Relaxed structures: CdI2

Sheets with different numbers of (0001) layers were taken from layered CdI2, stacked as in the bulk. Each sheet stands free in vacuum, and its atoms and in-plane lattice relaxed.

A sheet of CdI2 (P-3m1), 3 layers, relaxed in rVV10:
9
Lattice="4.3055 0 0 -2.1528 3.7287 0 0 0 30.1243" pbc="T T F"
I 2.153 1.243 6.468
Cd 0 0 8.223
I 0 2.486 9.978
I 2.153 1.243 13.307
Cd 0 2.486 15.063
I 0 0 16.816
I 2.153 1.243 20.145
Cd 0 0 21.902
I 0 2.486 23.657
